Relaxed structures: Hf3RhPd2Al3

Films of Hf3RhPd2Al3 with (10-10) faces were cut to different thicknesses. Each has the bulk's composition, and bare surfaces. Indices refer to the conventional cell of the ordered crystal (P-62m). The in-plane lattice was held at the bulk's, and all atoms relaxed.

Hf3RhPd2Al3 (P-62m), relaxed in PBEsol:
{"group": "P-62m", "cell": {"a": 7.054, "c": 3.537}, "sites": [["Al", "3g", 0, 0.7444, 0.5], ["Hf", "3f", 0, 0.4012, 0], ["Pd", "2d", "1/3", "2/3", 0.5], ["Rh", "1a", 0, 0, 0]]}

Hf3RhPd2Al3 (P-62m), relaxed in r2SCAN+D3(BJ)-ATM:
{"group": "P-62m", "cell": {"a": 7.059, "c": 3.553}, "sites": [["Al", "3g", 0, 0.7461, 0.5], ["Hf", "3f", 0, 0.4024, 0], ["Pd", "2d", "1/3", "2/3", 0.5], ["Rh", "1a", 0, 0, 0]]}

The (10-10) surface of Hf3RhPd2Al3 (P-62m), 6.2 Å film, relaxed in r2SCAN:
9
Lattice="3.5653 0 0 0 7.0775 0 0 0 17.9154" pbc="T T F"
Hf 0 2.15 6.679
Pd 1.783 0.044 7.016
Al 1.783 4.481 7.314
Al 1.783 1.69 8.958
Rh 0 3.429 8.958
Hf 0 6.302 8.958
Al 1.783 4.481 10.601
Pd 1.783 0.044 10.899
Hf 0 2.15 11.236

The (10-10) surface of Hf3RhPd2Al3 (P-62m), 6.2 Å film, relaxed in PBEsol:
9
Lattice="3.537 0 0 0 7.0537 0 0 0 17.9154" pbc="T T F"
Hf 0 2.128 6.689
Pd 1.768 0.044 7.016
Al 1.768 4.477 7.311
Al 1.768 1.675 8.958
Rh 0 3.419 8.958
Hf 0 6.297 8.958
Al 1.768 4.477 10.604
Pd 1.768 0.044 10.9
Hf 0 2.128 11.226

The (10-10) surface of Hf3RhPd2Al3 (P-62m), 6.2 Å film, relaxed in r2SCAN+D3(BJ)-ATM:
9
Lattice="3.5529 0 0 0 7.0593 0 0 0 17.9154" pbc="T T F"
Hf 0 2.146 6.675
Pd 1.776 0.041 7.014
Al 1.776 4.469 7.305
Al 1.776 1.686 8.958
Rh 0 3.425 8.958
Hf 0 6.285 8.958
Al 1.776 4.469 10.61
Pd 1.776 0.041 10.902
Hf 0 2.146 11.24

The (10-10) surface of Hf3RhPd2Al3 (P-62m), 12.4 Å film, relaxed in r2SCAN:
18
Lattice="3.5653 0 0 0 7.0775 0 0 0 24.1155" pbc="T T F"
Hf 0 2.203 6.767
Pd 1.783 0.091 7.039
Al 1.783 4.522 7.303
Hf 0 6.343 8.933
Rh 0 3.499 8.994
Al 1.783 1.721 9.093
Al 1.783 4.383 10.546
Pd 1.783 7.028 11.016
Hf 0 2.059 11.512
Hf 0 5.598 12.603
Pd 1.783 3.489 13.099
Al 1.783 0.844 13.569
Al 1.783 5.26 15.023
Rh 0 7.037 15.121
Hf 0 2.804 15.182
Al 1.783 0.983 16.812
Pd 1.783 3.63 17.076
Hf 0 5.742 17.349

The (10-10) surface of Hf3RhPd2Al3 (P-62m), 12.4 Å film, relaxed in PBEsol:
18
Lattice="3.537 0 0 0 7.0537 0 0 0 24.1155" pbc="T T F"
Hf 0 2.17 6.782
Pd 1.768 0.082 7.051
Al 1.768 4.509 7.305
Hf 0 6.324 8.941
Rh 0 3.489 8.997
Al 1.768 1.705 9.1
Al 1.768 4.384 10.559
Pd 1.768 7.012 11.024
Hf 0 2.067 11.503
Hf 0 5.594 12.612
Pd 1.768 3.485 13.091
Al 1.768 0.857 13.557
Al 1.768 5.232 15.016
Rh 0 7.016 15.119
Hf 0 2.797 15.174
Al 1.768 0.983 16.811
Pd 1.768 3.608 17.065
Hf 0 5.697 17.334

The (10-10) surface of Hf3RhPd2Al3 (P-62m), 12.4 Å film, relaxed in r2SCAN+D3(BJ)-ATM:
18
Lattice="3.5529 0 0 0 7.0593 0 0 0 24.1155" pbc="T T F"
Hf 0 2.196 6.771
Pd 1.776 0.088 7.043
Al 1.776 4.511 7.306
Hf 0 6.328 8.94
Rh 0 3.492 9.001
Al 1.776 1.716 9.098
Al 1.776 4.372 10.551
Pd 1.776 7.01 11.018
Hf 0 2.054 11.513
Hf 0 5.584 12.602
Pd 1.776 3.48 13.097
Al 1.776 0.843 13.564
Al 1.776 5.246 15.018
Rh 0 7.022 15.115
Hf 0 2.798 15.176
Al 1.776 0.982 16.81
Pd 1.776 3.618 17.072
Hf 0 5.725 17.345

The (10-10) surface of Hf3RhPd2Al3 (P-62m), 18.6 Å film, relaxed in r2SCAN:
27
Lattice="3.5653 0 0 0 7.0775 0 0 0 30.3156" pbc="T T F"
Hf 0 2.225 6.792
Pd 1.783 0.108 7.068
Al 1.783 4.541 7.334
Rh 0 3.518 9.025
Hf 0 6.365 8.973
Al 1.783 1.739 9.114
Al 1.783 4.42 10.582
Pd 1.783 7.053 11.055
Hf 0 2.086 11.524
Hf 0 5.609 12.676
Pd 1.783 3.495 13.12
Al 1.783 0.84 13.599
Hf 0 2.798 15.158
Al 1.783 5.246 15.158
Rh 0 7.043 15.158
Al 1.783 0.84 16.717
Pd 1.783 3.495 17.196
Hf 0 5.609 17.639
Hf 0 2.086 18.791
Pd 1.783 7.053 19.261
Al 1.783 4.42 19.734
Al 1.783 1.739 21.201
Rh 0 3.518 21.291
Hf 0 6.365 21.343
Al 1.783 4.541 22.981
Pd 1.783 0.108 23.248
Hf 0 2.225 23.523

The (10-10) surface of Hf3RhPd2Al3 (P-62m), 18.6 Å film, relaxed in PBEsol:
27
Lattice="3.537 0 0 0 7.0537 0 0 0 30.3156" pbc="T T F"
Hf 0 2.188 6.819
Pd 1.768 0.095 7.092
Al 1.768 4.524 7.347
Rh 0 3.507 9.039
Hf 0 6.341 8.992
Al 1.768 1.72 9.135
Al 1.768 4.416 10.606
Pd 1.768 7.032 11.072
Hf 0 2.091 11.531
Hf 0 5.602 12.694
Pd 1.768 3.491 13.124
Al 1.768 0.853 13.594
Hf 0 2.789 15.158
Al 1.768 5.22 15.158
Rh 0 7.024 15.158
Al 1.768 0.853 16.721
Pd 1.768 3.491 17.191
Hf 0 5.602 17.621
Hf 0 2.091 18.785
Pd 1.768 7.032 19.243
Al 1.768 4.416 19.71
Al 1.768 1.72 21.18
Rh 0 3.507 21.276
Hf 0 6.341 21.323
Al 1.768 4.524 22.969
Pd 1.768 0.095 23.224
Hf 0 2.188 23.496

The (10-10) surface of Hf3RhPd2Al3 (P-62m), 18.6 Å film, relaxed in r2SCAN+D3(BJ)-ATM:
27
Lattice="3.5529 0 0 0 7.0593 0 0 0 30.3156" pbc="T T F"
Hf 0 2.217 6.804
Pd 1.776 0.105 7.079
Al 1.776 4.53 7.343
Rh 0 3.512 9.038
Hf 0 6.349 8.986
Al 1.776 1.734 9.127
Al 1.776 4.409 10.594
Pd 1.776 7.035 11.064
Hf 0 2.081 11.533
Hf 0 5.594 12.682
Pd 1.776 3.487 13.124
Al 1.776 0.839 13.601
Hf 0 2.792 15.158
Al 1.776 5.231 15.158
Rh 0 7.025 15.158
Al 1.776 0.839 16.715
Pd 1.776 3.487 17.191
Hf 0 5.594 17.634
Hf 0 2.081 18.783
Pd 1.776 7.035 19.252
Al 1.776 4.409 19.722
Al 1.776 1.734 21.189
Rh 0 3.512 21.278
Hf 0 6.349 21.329
Al 1.776 4.53 22.972
Pd 1.776 0.105 23.237
Hf 0 2.217 23.512
